Relaxed structures from a DFT study of S on O's site in Ga2O3 (C2/m)

They can include metastable forms and reference structures, such as a clean host or a free molecule. Learned potentials proposed many of the starting structures, and made any amorphous part.

A periodic cell (Ga64O95S, charge +4), relaxed in r2SCAN:
160
Lattice="0 -12.1589 0 10.8679 0 5.6456 -2.7772 -6.0795 11.2817" pbc="T T T"
Ga 0.221 -12.002 0.386
O -0.352 -10.623 1.436
O -0.294 -7.635 1.399
O -0.247 -4.516 1.384
Ga 0.735 -9.157 1.69
Ga 0.684 -6.108 1.654
Ga 0.914 -3.157 1.758
O 0.456 -1.221 1.799
O 3.558 -10.575 2.159
O 3.541 -7.583 2.225
O 3.546 -4.51 2.155
O 2.955 -1.067 2.522
S 1.48 -12.598 2.799
O 1.205 -6.104 3.416
O 1.166 -9.151 3.478
O 1.251 -3.146 3.535
Ga 3.994 -10.565 3.937
Ga 4.06 -7.57 3.992
Ga 3.999 -4.545 3.953
O 5.005 -2.993 4.15
O 4.952 -12.125 4.205
O 5.039 -6.036 4.244
Ga 3.998 -1.502 4.16
O 5.051 -9.109 4.267
Ga 6.791 -12.124 4.583
Ga 6.965 -9.089 4.576
Ga 0.838 -7.585 4.58
Ga 6.951 -6.058 4.586
Ga 0.826 -4.649 4.631
Ga 6.931 -3.037 4.567
Ga 0.757 -13.835 4.763
Ga 0.728 -10.485 4.794
O 2.627 -10.717 5.2
O 8.82 -9.134 5.309
O 2.717 -7.627 5.301
O 8.84 -6.046 5.295
O 2.719 -4.583 5.311
O 8.837 -2.972 5.327
O 2.65 -13.705 5.38
O 9.107 -12.249 5.459
O 0.598 -12.158 5.921
O 6.793 -10.707 5.993
O 6.789 -7.591 5.978
O 0.666 -6.106 5.982
O 6.788 -4.504 5.976
O 6.667 -1.476 5.961
O 0.639 -9.066 6.069
O 0.615 -3.1 6.06
Ga 2.502 -12.169 6.701
Ga 2.557 -9.079 6.724
Ga 8.67 -7.583 6.688
Ga 2.568 -6.089 6.701
Ga 8.698 -4.546 6.671
Ga 8.411 -1.521 6.706
Ga 8.609 -10.581 6.774
Ga 2.512 -3.078 6.756
O -1.704 -13.676 6.956
O 4.409 -12.154 6.966
O -1.683 -10.625 6.99
O 4.454 -9.136 6.995
O 4.466 -6.095 7.016
O 4.43 -3.055 6.968
O -1.734 -7.582 7.074
Ga -0.688 -6.085 7.246
Ga -0.776 -15.212 7.305
Ga 5.347 -13.68 7.343
Ga -0.724 -12.162 7.294
Ga 5.431 -10.658 7.304
Ga -0.736 -9.096 7.338
Ga 5.466 -7.615 7.296
Ga 5.45 -4.566 7.282
O 2.153 -10.634 7.8
O 8.333 -6.053 7.83
O 8.391 -3.01 7.842
O 2.135 -13.676 7.863
O 8.312 -12.183 7.864
O 8.243 -9.084 7.88
O 2.194 -7.59 7.884
O 2.179 -4.589 7.867
O -0.148 -6.089 8.995
O -0.265 -15.182 9.057
O 5.955 -13.677 9.06
O -0.245 -12.176 9.059
O 5.906 -10.652 9.07
O -0.237 -9.106 9.101
O 5.902 -7.617 9.073
O 5.917 -4.548 9.056
Ga 2.625 -13.673 9.632
Ga 8.768 -12.188 9.647
Ga 2.688 -10.67 9.554
Ga 8.784 -9.124 9.631
Ga 2.69 -7.592 9.644
Ga 8.791 -6.096 9.603
Ga 2.736 -4.549 9.605
Ga 8.788 -3.066 9.636
O 3.668 -15.164 9.876
O 9.809 -13.699 9.859
O 3.666 -12.178 9.873
O 9.804 -10.67 9.865
O 3.622 -9.141 9.937
O 9.784 -7.613 9.949
O 9.785 -4.579 9.931
O 3.663 -6.082 9.967
Ga -0.463 -16.706 10.121
Ga 5.559 -15.19 10.223
Ga 5.568 -12.165 10.242
Ga -0.598 -10.671 10.205
Ga 5.546 -9.133 10.226
Ga -0.503 -7.567 10.178
Ga 5.574 -6.08 10.2
Ga -0.612 -13.681 10.251
O 1.325 -10.688 10.843
O 1.371 -16.673 10.882
O 7.444 -15.199 10.92
O 1.291 -13.674 10.935
O 7.443 -12.154 10.938
O 7.448 -9.138 10.931
O 7.439 -6.091 10.889
O 1.351 -7.578 11.035
O -0.696 -6.005 11.451
O -0.755 -15.214 11.613
O 5.391 -13.673 11.633
O -0.753 -12.148 11.625
O 5.381 -10.627 11.645
O -0.672 -9.088 11.641
O 5.367 -7.632 11.613
O 5.364 -4.544 11.61
Ga 1.244 -9.264 12.112
Ga 7.264 -7.633 12.238
Ga 1.174 -5.929 12.227
Ga 1.148 -15.141 12.315
Ga 7.248 -13.678 12.349
Ga 1.128 -12.181 12.336
Ga 7.251 -4.542 12.254
Ga 7.257 -10.634 12.35
O 3.037 -12.135 12.643
O 3.059 -15.186 12.669
O 3.025 -9.07 12.715
O 3.012 -6.08 12.743
O 9.129 -4.592 12.695
Ga 4.06 -16.704 12.946
Ga 4.048 -13.654 12.935
Ga 4.043 -10.622 12.939
Ga 4.09 -7.569 12.955
O 6.77 -6.099 13.336
O 6.94 -15.23 13.502
O 6.915 -12.152 13.493
O 6.946 -9.084 13.521
O 4.574 -16.745 14.739
O 4.541 -13.655 14.708
O 4.537 -10.604 14.709
O 4.57 -7.535 14.754
Ga 7.172 -6.145 15.036
Ga 7.382 -15.236 15.285
Ga 7.384 -12.166 15.261
Ga 7.397 -9.1 15.299
O 8.306 -16.872 15.616
O 8.359 -13.702 15.554
O 8.374 -10.626 15.564
O 8.346 -7.497 15.734

A periodic cell (Ga64O95S, charge +1, atomic moments summing to 0.8 μB), relaxed in r2SCAN:
160
Lattice="0 -12.1589 0 10.8679 0 5.6456 -2.7772 -6.0795 11.2817" pbc="T T T"
Ga 0.538 -12.153 1.211
O -0.295 -7.596 1.376
O -0.293 -4.551 1.377
Ga 0.709 -9.107 1.676
Ga 0.696 -6.073 1.66
Ga 0.714 -3.039 1.676
O 3.582 -10.663 2.221
O 3.557 -7.604 2.21
O 3.556 -4.553 2.21
O 3.588 -1.5 2.215
S 1.492 -12.153 3.222
O 1.195 -6.077 3.427
O 1.173 -9.076 3.455
O 1.175 -3.076 3.455
Ga 4.062 -10.627 4.016
Ga 4.037 -7.592 3.983
Ga 4.038 -4.566 3.983
Ga 4.062 -1.534 4.01
O 5.034 -12.16 4.284
O 5.044 -9.107 4.266
O 5.041 -6.079 4.263
O 5.045 -3.051 4.266
Ga 6.947 -12.158 4.591
Ga 6.951 -9.107 4.584
Ga 0.826 -7.563 4.599
Ga 6.954 -6.078 4.587
Ga 0.827 -4.591 4.6
Ga 6.953 -3.05 4.585
Ga 0.804 -13.812 4.721
Ga 0.801 -10.501 4.718
O 2.728 -13.711 5.333
O 8.841 -12.158 5.281
O 2.727 -10.607 5.336
O 8.822 -9.112 5.28
O 2.713 -7.594 5.301
O 8.841 -6.078 5.287
O 2.714 -4.562 5.302
O 8.824 -3.044 5.281
O 0.652 -12.158 5.985
O 6.762 -10.64 5.99
O 0.648 -9.078 6.037
O 6.785 -7.594 5.987
O 0.661 -6.077 5.985
O 6.786 -4.561 5.987
O 0.648 -3.078 6.038
O 6.764 -1.516 5.99
Ga 2.545 -12.158 6.719
Ga 8.612 -10.62 6.681
Ga 2.565 -9.1 6.724
Ga 8.667 -7.593 6.681
Ga 2.556 -6.079 6.697
Ga 8.669 -4.561 6.681
Ga 2.566 -3.056 6.724
Ga 8.614 -1.537 6.682
O -1.674 -13.674 6.996
O 4.444 -12.155 7.029
O -1.674 -10.641 6.996
O 10.517 -10.581 6.954
O 4.464 -9.107 7.034
O -1.693 -7.595 7.015
O 4.463 -6.076 7.026
O -1.693 -4.562 7.015
O 4.464 -3.043 7.034
O 10.519 -1.568 6.957
Ga -0.714 -15.202 7.323
Ga 5.443 -13.673 7.315
Ga -0.686 -12.157 7.317
Ga 5.442 -10.635 7.316
Ga -0.713 -9.112 7.321
Ga 5.471 -7.59 7.31
Ga -0.69 -6.078 7.268
Ga 5.471 -4.56 7.308
O 8.318 -12.158 7.843
O 8.292 -9.11 7.85
O 8.307 -6.077 7.843
O 2.166 -13.681 7.861
O 2.166 -10.635 7.861
O 2.189 -7.592 7.861
O 2.189 -4.566 7.861
O 8.292 -3.046 7.85
O -0.168 -6.08 9.019
O -0.204 -15.19 9.08
O 5.932 -13.672 9.081
O -0.211 -12.16 9.083
O 5.933 -10.645 9.082
O -0.205 -9.131 9.078
O 5.934 -7.602 9.084
O 5.933 -4.557 9.083
Ga 2.648 -13.679 9.634
Ga 8.777 -12.16 9.621
Ga 2.649 -10.645 9.634
Ga 8.78 -9.113 9.616
Ga 2.681 -7.603 9.627
Ga 8.776 -6.081 9.615
Ga 2.68 -4.562 9.628
Ga 8.783 -3.047 9.616
O 3.658 -15.191 9.911
O 9.807 -13.675 9.89
O 3.65 -12.161 9.91
O 9.803 -10.643 9.891
O 3.658 -9.131 9.91
O 9.781 -7.596 9.916
O 3.667 -6.082 9.919
O 9.782 -4.564 9.916
Ga -0.539 -16.722 10.179
Ga 5.568 -15.193 10.233
Ga -0.575 -13.677 10.246
Ga 5.562 -12.16 10.242
Ga -0.574 -10.645 10.246
Ga 5.568 -9.126 10.236
Ga -0.539 -7.6 10.178
Ga 5.573 -6.079 10.236
O 1.335 -16.716 10.933
O 7.458 -15.188 10.929
O 1.307 -13.679 10.936
O 7.457 -12.16 10.932
O 1.309 -10.639 10.936
O 7.457 -9.129 10.93
O 1.336 -7.602 10.929
O 7.451 -6.079 10.928
O -0.701 -6.079 11.503
O -0.738 -15.219 11.644
O 5.391 -13.677 11.639
O -0.744 -12.159 11.638
O 5.392 -10.642 11.639
O -0.737 -9.096 11.641
O 5.394 -7.609 11.63
O 5.393 -4.548 11.63
Ga 1.143 -15.189 12.324
Ga 7.274 -13.678 12.333
Ga 1.14 -12.158 12.337
Ga 7.274 -10.64 12.334
Ga 1.148 -9.128 12.322
Ga 7.272 -7.605 12.317
Ga 1.188 -6.08 12.29
Ga 7.272 -4.551 12.316
O 3.047 -15.203 12.663
O 3.047 -12.156 12.654
O 3.051 -9.112 12.661
O 3.074 -6.077 12.658
Ga 4.069 -16.711 12.944
Ga 4.047 -13.675 12.94
Ga 4.05 -10.638 12.94
Ga 4.069 -7.6 12.944
O 6.928 -15.2 13.492
O 6.93 -12.159 13.489
O 6.929 -9.117 13.492
O 6.885 -6.079 13.456
O 4.529 -16.718 14.72
O 4.533 -13.674 14.708
O 4.534 -10.641 14.708
O 4.53 -7.597 14.72
Ga 7.359 -6.082 15.208
Ga 7.393 -15.21 15.27
Ga 7.398 -12.162 15.264
Ga 7.394 -9.114 15.271
O 8.393 -16.743 15.543
O 8.393 -7.58 15.544
O 8.392 -13.688 15.551
O 8.393 -10.636 15.551

A periodic cell (Ga64O95S, charge +3, atomic moments summing to 0.8 μB), relaxed in r2SCAN:
160
Lattice="0 -12.1589 0 10.8679 0 5.6456 -2.7772 -6.0795 11.2817" pbc="T T T"
Ga 0.308 -12.168 0.644
O -0.288 -7.646 1.391
O -0.296 -4.572 1.37
Ga 0.686 -6.108 1.639
Ga 0.718 -9.176 1.67
Ga 0.693 -3.057 1.664
O 3.565 -10.604 2.164
O 3.528 -7.593 2.213
O 3.554 -4.527 2.153
O 3.07 -1.034 2.598
S 1.652 -12.489 2.883
O 1.209 -6.098 3.401
O 1.172 -3.079 3.445
O 1.163 -9.166 3.46
Ga 4.009 -4.541 3.941
Ga 4.046 -10.593 3.951
Ga 4.047 -7.576 3.98
O 5.026 -6.046 4.235
O 5.03 -3.011 4.166
Ga 4.096 -1.484 4.247
O 5.052 -12.114 4.252
O 5.046 -9.099 4.251
Ga 6.952 -12.142 4.608
Ga 6.959 -9.099 4.576
Ga 0.834 -7.583 4.561
Ga 6.939 -6.069 4.584
Ga 0.826 -4.613 4.576
Ga 6.962 -3.042 4.576
Ga 0.745 -13.819 4.727
Ga 0.748 -10.503 4.787
O 2.665 -10.696 5.223
O 8.911 -12.167 5.312
O 8.828 -9.123 5.296
O 2.706 -7.623 5.289
O 8.831 -6.077 5.285
O 2.703 -4.554 5.274
O 8.825 -3.036 5.291
O 2.666 -13.708 5.378
O 0.615 -12.163 5.917
O 6.77 -10.654 5.984
O 6.776 -7.602 5.974
O 0.667 -6.091 5.959
O 6.766 -4.552 5.965
O 0.622 -3.085 6.027
O 6.745 -1.514 5.976
O 0.644 -9.077 6.055
Ga 2.522 -12.177 6.709
Ga 8.598 -10.611 6.726
Ga 2.56 -9.086 6.713
Ga 8.669 -7.607 6.677
Ga 2.55 -6.086 6.679
Ga 8.659 -4.581 6.673
Ga 2.53 -3.062 6.737
Ga 8.581 -1.563 6.721
O -1.695 -13.678 6.95
O 4.433 -12.181 6.983
O -1.677 -10.629 6.974
O 4.447 -9.137 6.999
O -1.714 -7.585 7.041
O 4.447 -6.092 7.005
O -1.723 -4.587 7.034
O 4.449 -3.038 6.974
O 10.509 -1.551 7.022
O 10.511 -10.663 7.055
Ga -0.68 -6.083 7.235
Ga -0.757 -15.211 7.287
Ga 5.441 -13.687 7.337
Ga -0.719 -12.164 7.282
Ga 5.434 -10.662 7.298
Ga -0.731 -9.101 7.325
Ga 5.454 -7.612 7.287
Ga 5.443 -4.567 7.282
O 8.242 -12.172 7.84
O 2.16 -10.641 7.803
O 8.303 -6.095 7.831
O 2.182 -4.578 7.841
O 2.131 -13.681 7.863
O 8.269 -9.109 7.864
O 2.181 -7.593 7.869
O 8.264 -3.079 7.851
O -0.25 -15.185 9.045
O -0.236 -12.173 9.046
O -0.142 -6.089 8.987
O 5.941 -13.679 9.087
O 5.891 -10.65 9.072
O -0.226 -9.119 9.089
O 5.886 -7.615 9.067
O 5.891 -4.559 9.061
Ga 2.631 -13.678 9.628
Ga 8.745 -12.181 9.604
Ga 2.675 -10.665 9.563
Ga 8.792 -9.136 9.618
Ga 2.68 -7.598 9.631
Ga 8.784 -6.101 9.596
Ga 2.709 -4.551 9.589
Ga 8.769 -3.069 9.613
O 9.784 -13.69 9.85
O 3.655 -15.177 9.883
O 3.652 -12.174 9.886
O 9.815 -10.683 9.857
O 3.619 -9.139 9.929
O 9.789 -7.617 9.927
O 9.78 -4.58 9.917
O 3.643 -6.081 9.956
Ga -0.518 -16.713 10.116
Ga 5.553 -15.198 10.229
Ga -0.602 -13.682 10.231
Ga 5.558 -12.163 10.245
Ga -0.606 -10.673 10.201
Ga 5.546 -9.13 10.223
Ga -0.522 -7.583 10.158
Ga 5.563 -6.084 10.206
O 1.303 -10.678 10.843
O 1.343 -16.682 10.869
O 7.442 -15.205 10.923
O 1.288 -13.679 10.926
O 7.44 -12.149 10.929
O 7.45 -9.134 10.917
O 7.437 -6.091 10.889
O 1.347 -7.591 11.021
O -0.689 -6.063 11.449
O -0.753 -15.228 11.611
O 5.387 -13.677 11.64
O -0.752 -12.149 11.611
O 5.372 -10.625 11.643
O 5.367 -7.625 11.613
O 5.363 -4.549 11.614
O -0.71 -9.052 11.666
Ga 1.195 -9.263 12.128
Ga 1.198 -5.947 12.193
Ga 1.136 -15.152 12.308
Ga 7.252 -13.677 12.342
Ga 1.123 -12.186 12.33
Ga 7.259 -10.634 12.337
Ga 7.267 -7.62 12.256
Ga 7.255 -4.545 12.267
O 3.03 -12.144 12.63
O 3.044 -15.192 12.652
O 2.999 -9.078 12.696
O 3.016 -6.084 12.724
Ga 4.055 -16.705 12.946
Ga 4.039 -13.662 12.934
Ga 4.028 -10.623 12.937
Ga 4.076 -7.585 12.949
O 6.813 -6.086 13.368
O 6.948 -15.221 13.499
O 6.928 -12.151 13.487
O 6.949 -9.092 13.497
O 4.563 -16.72 14.718
O 4.528 -13.661 14.702
O 4.524 -10.625 14.699
O 4.561 -7.574 14.724
Ga 7.251 -6.077 15.084
Ga 7.394 -15.223 15.282
Ga 7.379 -12.154 15.261
Ga 7.389 -9.083 15.278
O 8.371 -13.686 15.547
O 8.353 -16.815 15.629
O 8.376 -10.615 15.55
O 8.358 -7.499 15.638

A periodic cell (Ga64O95S, charge +6), relaxed in r2SCAN:
160
Lattice="0 -12.1589 0 10.8679 0 5.6456 -2.7772 -6.0795 11.2817" pbc="T T T"
Ga 0.007 -12.154 0.511
O -0.282 -7.628 1.385
O -0.279 -4.543 1.382
Ga 0.69 -6.086 1.628
Ga 0.687 -9.165 1.662
Ga 0.689 -3.002 1.659
O 3.543 -4.529 2.15
O 3.539 -7.648 2.153
S 2.409 -12.162 2.253
O 3.373 -10.955 2.333
O 3.356 -1.22 2.342
O 1.187 -9.184 3.435
O 1.215 -6.089 3.392
O 1.184 -2.995 3.435
Ga 4.044 -7.606 3.926
Ga 4.042 -4.568 3.924
Ga 4.112 -10.645 4.166
O 5.059 -9.131 4.179
O 5.026 -6.086 4.223
O 5.061 -3.043 4.179
Ga 4.112 -1.531 4.169
O 5.089 -12.168 4.281
Ga 0.831 -7.586 4.542
Ga 0.828 -4.594 4.539
Ga 6.976 -9.103 4.62
Ga 6.949 -6.087 4.574
Ga 6.976 -3.076 4.625
Ga 0.692 -13.844 4.742
Ga 6.975 -12.169 4.682
Ga 0.693 -10.497 4.74
O 2.627 -13.643 5.24
O 2.627 -10.705 5.233
O 2.711 -7.637 5.236
O 2.708 -4.541 5.234
O 8.986 -12.176 5.342
O 8.837 -9.127 5.345
O 8.835 -6.091 5.296
O 8.839 -3.055 5.344
O 0.593 -12.172 5.83
O 6.76 -10.66 6.013
O 0.629 -9.084 6.014
O 6.764 -7.609 5.973
O 0.667 -6.091 5.965
O 6.765 -4.574 5.978
O 0.626 -3.101 6.012
O 6.76 -1.522 6.013
Ga 2.56 -6.092 6.577
Ga 2.511 -12.174 6.669
Ga 2.532 -9.121 6.653
Ga 8.667 -7.587 6.691
Ga 8.671 -4.588 6.692
Ga 2.533 -3.065 6.651
Ga 8.559 -10.57 6.813
Ga 8.569 -1.602 6.804
O -1.696 -13.705 6.965
O 4.419 -12.174 6.976
O -1.695 -10.645 6.954
O 4.428 -9.15 6.965
O 4.414 -6.094 7.029
O 4.429 -3.038 6.967
O 10.486 -10.653 7.118
O -1.684 -7.57 7.121
O -1.685 -4.619 7.127
O 10.5 -1.505 7.112
Ga -0.731 -12.174 7.236
Ga -0.733 -15.222 7.285
Ga 5.422 -13.683 7.342
Ga 5.421 -10.664 7.339
Ga -0.737 -9.128 7.282
Ga 5.434 -7.618 7.271
Ga -0.605 -6.095 7.321
Ga 5.434 -4.573 7.272
O 2.125 -13.695 7.787
O 2.128 -10.653 7.784
O 2.131 -7.595 7.769
O 8.301 -6.087 7.849
O 2.128 -4.591 7.767
O 8.216 -12.168 7.851
O 8.209 -9.057 7.895
O 8.221 -3.115 7.892
O -0.203 -15.172 9.043
O -0.215 -12.175 8.998
O -0.202 -9.179 9.038
O 5.922 -13.691 9.095
O 5.916 -10.659 9.094
O 5.748 -7.601 9.082
O 5.75 -4.595 9.085
O -0.206 -6.096 9.191
Ga 2.729 -7.712 9.444
Ga 2.729 -4.476 9.442
Ga 2.635 -13.654 9.549
Ga 2.637 -10.697 9.546
Ga 8.716 -12.17 9.617
Ga 8.773 -9.115 9.632
Ga 8.817 -6.093 9.602
Ga 8.77 -3.068 9.631
O 3.633 -15.152 9.907
O 9.769 -13.676 9.851
O 3.652 -12.176 9.871
O 9.767 -10.664 9.85
O 3.628 -9.198 9.909
O 9.795 -7.617 9.94
O 9.791 -4.565 9.943
Ga -0.543 -16.629 10.133
Ga -0.551 -7.722 10.127
O 3.426 -6.094 10.11
Ga 5.553 -15.199 10.241
Ga -0.599 -13.646 10.179
Ga -0.598 -10.704 10.176
Ga 5.548 -9.153 10.241
Ga 5.554 -12.177 10.261
Ga 5.565 -6.097 10.255
O 1.359 -16.676 10.869
O 7.446 -15.22 10.94
O 1.293 -13.669 10.861
O 1.294 -10.676 10.857
O 7.443 -9.124 10.935
O 1.36 -7.667 10.871
O 7.458 -6.095 10.884
O 7.425 -12.173 10.954
O -0.706 -15.321 11.643
O -0.747 -12.171 11.589
O -0.705 -9.019 11.64
O 5.378 -7.623 11.611
Ga 2.031 -6.092 11.571
O 5.379 -4.563 11.611
O 5.37 -13.713 11.659
O 5.368 -10.632 11.66
O -0.77 -6.084 12.041
Ga 1.198 -15.094 12.17
Ga 1.201 -9.247 12.163
Ga 7.312 -7.632 12.242
Ga 7.312 -4.559 12.247
Ga 1.119 -12.167 12.313
Ga 7.244 -13.698 12.365
Ga 7.243 -10.652 12.361
O 3.017 -12.168 12.633
O 3.023 -15.276 12.7
O 3.023 -9.058 12.703
Ga 4.015 -13.69 12.945
Ga 4.014 -10.644 12.947
O 3.2 -6.089 12.913
Ga 4.214 -16.674 13.045
Ga 4.217 -7.661 13.047
O 6.799 -6.096 13.33
O 6.954 -15.274 13.524
O 6.925 -12.174 13.506
O 6.954 -9.078 13.517
O 4.529 -13.697 14.705
O 4.53 -10.637 14.706
O 4.655 -16.739 14.809
O 4.662 -7.599 14.811
Ga 7.22 -6.107 15.028
Ga 7.372 -15.252 15.313
Ga 7.388 -12.178 15.275
Ga 7.369 -9.108 15.307
O 8.383 -10.63 15.55
O 8.383 -13.726 15.556
O 8.365 -16.887 15.733
O 8.363 -7.482 15.715

A periodic cell (Ga64O95S, charge +5, atomic moments summing to 0.8 μB), relaxed in r2SCAN:
160
Lattice="0 -12.1589 0 10.8679 0 5.6456 -2.7772 -6.0795 11.2817" pbc="T T T"
Ga 0.208 -12.153 0.486
O -0.318 -10.679 1.43
O -0.276 -7.628 1.388
O -0.276 -4.531 1.389
O -0.313 -1.478 1.42
Ga 0.688 -6.079 1.634
Ga 0.701 -9.159 1.679
Ga 0.702 -2.998 1.677
O 3.519 -7.627 2.165
O 3.53 -4.537 2.163
O 3.24 -10.945 2.456
O 3.233 -1.202 2.455
S 2.282 -12.15 2.662
O 1.219 -6.081 3.398
O 1.163 -9.178 3.469
O 1.17 -2.985 3.466
Ga 4.02 -7.59 3.939
Ga 4.022 -4.57 3.94
O 5.061 -9.102 4.179
O 5.024 -6.08 4.215
O 5.059 -3.053 4.173
O 5.073 -12.158 4.269
Ga 4.13 -10.612 4.266
Ga 4.128 -1.543 4.26
Ga 6.986 -12.157 4.638
Ga 6.988 -9.097 4.589
Ga 0.826 -7.571 4.561
Ga 6.946 -6.079 4.58
Ga 0.828 -4.593 4.559
Ga 6.987 -3.058 4.588
Ga 0.678 -13.851 4.796
Ga 0.673 -10.472 4.8
O 2.623 -13.644 5.293
O 8.957 -12.162 5.316
O 2.622 -10.675 5.293
O 8.845 -9.129 5.311
O 2.701 -7.631 5.262
O 8.836 -6.081 5.292
O 2.704 -4.533 5.262
O 8.844 -3.033 5.309
O 0.588 -12.163 5.857
O 6.774 -10.651 5.984
O 6.775 -7.606 5.964
O 0.673 -6.081 5.961
O 6.775 -4.555 5.965
O 6.774 -1.51 5.982
O 0.619 -9.062 6.063
O 0.621 -3.102 6.059
Ga 2.555 -6.081 6.639
Ga 2.515 -12.162 6.708
Ga 2.53 -9.098 6.715
Ga 8.672 -7.588 6.681
Ga 8.673 -4.573 6.682
Ga 2.532 -3.067 6.713
Ga 8.616 -10.594 6.755
Ga 8.619 -1.565 6.751
O -1.688 -13.697 6.946
O 4.444 -9.155 6.95
O 4.444 -3.01 6.949
O 4.438 -12.161 6.966
O -1.691 -10.63 6.952
O 4.438 -6.083 6.997
O -1.718 -7.561 7.073
O -1.719 -4.606 7.073
Ga -0.763 -15.228 7.319
Ga 5.46 -13.668 7.33
Ga -0.744 -12.164 7.257
Ga 5.461 -10.655 7.333
Ga -0.765 -9.099 7.322
Ga 5.439 -7.612 7.264
Ga -0.647 -6.084 7.269
Ga 5.438 -4.554 7.263
O 2.123 -13.679 7.818
O 8.236 -12.161 7.832
O 2.124 -10.647 7.818
O 2.18 -7.586 7.829
O 8.313 -6.081 7.837
O 2.181 -4.577 7.83
O 8.261 -9.087 7.861
O 8.263 -3.074 7.857
O -0.235 -12.164 9.014
O -0.244 -15.195 9.077
O 5.931 -13.675 9.087
O 5.931 -10.65 9.089
O -0.243 -9.131 9.078
O 5.826 -7.61 9.057
O -0.139 -6.082 9.052
O 5.826 -4.554 9.057
Ga 2.749 -7.631 9.546
Ga 2.746 -4.533 9.548
Ga 2.657 -13.655 9.569
Ga 8.725 -12.163 9.601
Ga 2.659 -10.672 9.569
Ga 8.763 -9.104 9.617
Ga 8.797 -6.081 9.599
Ga 8.765 -3.059 9.614
O 9.777 -13.669 9.836
O 9.77 -10.654 9.849
O 3.639 -15.157 9.911
O 3.664 -12.164 9.869
O 3.639 -9.168 9.909
O 9.787 -7.604 9.933
O 9.789 -4.559 9.932
O 3.592 -6.082 10.024
Ga -0.541 -16.704 10.158
Ga 5.55 -15.191 10.23
Ga -0.609 -13.649 10.188
Ga -0.609 -10.677 10.187
Ga 5.552 -9.133 10.23
Ga -0.543 -7.62 10.157
Ga 5.55 -6.081 10.205
Ga 5.561 -12.164 10.256
O 1.378 -16.656 10.913
O 7.44 -15.209 10.921
O 1.294 -13.639 10.855
O 7.434 -12.164 10.939
O 1.295 -10.686 10.854
O 7.438 -9.115 10.923
O 1.376 -7.666 10.909
O 7.429 -6.082 10.874
O -0.663 -6.08 11.539
O 5.37 -13.694 11.65
O -0.753 -12.16 11.594
O 5.354 -7.623 11.608
O 5.355 -4.54 11.609
O -0.704 -15.287 11.662
O 5.369 -10.631 11.65
O -0.701 -9.037 11.662
Ga 1.425 -6.084 11.899
Ga 1.184 -9.278 12.146
Ga 1.183 -15.044 12.151
Ga 7.271 -7.619 12.242
Ga 7.27 -4.548 12.243
Ga 7.249 -13.687 12.345
Ga 1.113 -12.161 12.319
Ga 7.247 -10.64 12.347
O 3.015 -12.159 12.628
O 2.99 -15.234 12.702
O 2.991 -9.081 12.696
O 3.026 -6.079 12.788
Ga 4.023 -13.678 12.939
Ga 4.022 -10.636 12.939
Ga 4.099 -16.703 12.97
Ga 4.1 -7.612 12.968
O 6.777 -6.084 13.33
O 6.96 -15.239 13.501
O 6.934 -12.164 13.491
O 6.954 -9.086 13.501
O 4.58 -16.732 14.74
O 4.537 -13.678 14.697
O 4.534 -10.638 14.697
O 4.578 -7.583 14.739
Ga 7.218 -6.089 15.026
Ga 7.39 -15.235 15.283
Ga 7.378 -12.166 15.264
Ga 7.389 -9.095 15.281
O 8.377 -13.703 15.552
O 8.376 -10.626 15.552
O 8.35 -7.479 15.648
O 8.348 -16.853 15.657

A periodic cell (Ga32O47S, charge +6), relaxed in r2SCAN:
80
Lattice="7.5168 1.5199 -5.6385 -6.1282 7.5993 -0.0024 4.7396 7.5993 5.6432" pbc="T T T"
O 3.396 6.212 -5.304
Ga 1.336 9.114 -5.173
Ga 5.277 6.104 -4.573
Ga 5.098 3.125 -4.44
O 6.951 3.035 -4.264
O 0.983 7.656 -4.13
Ga 2.08 6.181 -3.967
O 5.043 7.7 -3.484
O 4.803 4.673 -3.381
O 4.794 1.537 -3.347
S 3.487 9.842 -3.123
O 2.75 11.153 -2.7
O 2.621 3.07 -2.231
O 2.528 6.115 -2.187
O 8.815 7.589 -2.075
Ga 5.448 4.593 -1.682
Ga -0.635 6.007 -1.655
Ga 5.479 7.598 -1.693
Ga -0.676 9.112 -1.646
Ga 5.398 13.734 -1.591
O 6.499 6.079 -1.377
O 0.322 10.651 -1.424
Ga 5.608 10.676 -1.371
O 6.48 12.236 -1.394
O 0.294 4.458 -1.327
O 0.299 7.582 -1.331
O 6.486 9.104 -1.317
Ga 2.264 1.623 -1.127
Ga 2.215 4.554 -1.092
Ga 8.368 9.154 -0.978
Ga 2.137 7.414 -0.863
Ga 8.285 6.273 -0.789
Ga 2.072 10.707 -0.78
O 4.138 4.553 -0.354
O -2.031 6.088 -0.384
O 4.08 7.622 -0.448
O 4.052 10.64 -0.373
O 10.299 9.083 -0.303
O 4.035 13.606 -0.325
O -2.019 9.048 -0.244
O 2.031 9.096 0.217
O 2.075 2.993 0.314
O 8.117 10.663 0.349
O 1.987 12.21 0.327
O 2.054 5.952 0.386
O 8.145 7.674 0.49
Ga -1.797 7.472 0.896
Ga 3.96 6.031 0.996
O -4.303 7.994 1.044
Ga 3.975 9.116 0.956
Ga -2.143 10.713 0.973
Ga 3.944 12.167 1.119
Ga 3.828 15.174 1.245
Ga 0.519 2.952 1.309
O 5.818 6.112 1.449
O -0.273 10.55 1.376
O 5.836 12.223 1.371
O -0.294 4.535 1.516
O -0.066 7.548 1.464
O 5.81 9.145 1.466
Ga 0.849 9.11 1.729
Ga 6.79 10.694 1.675
Ga 0.619 12.144 1.658
Ga 0.836 5.965 1.802
Ga 6.795 7.637 1.786
O 3.428 7.591 2.021
O 3.606 4.53 2.241
O 3.538 10.584 2.183
O 3.474 13.626 2.275
O -2.578 8.93 2.368
O 1.202 12.108 3.379
O 1.324 9.109 3.489
O 1.118 15.2 3.598
Ga 3.804 7.61 3.742
Ga 3.962 10.58 3.981
O 4.974 8.984 4.429
O -1.155 13.842 4.446
Ga 0.863 13.55 4.479
Ga 0.86 10.652 4.604
O 2.674 10.708 5.334
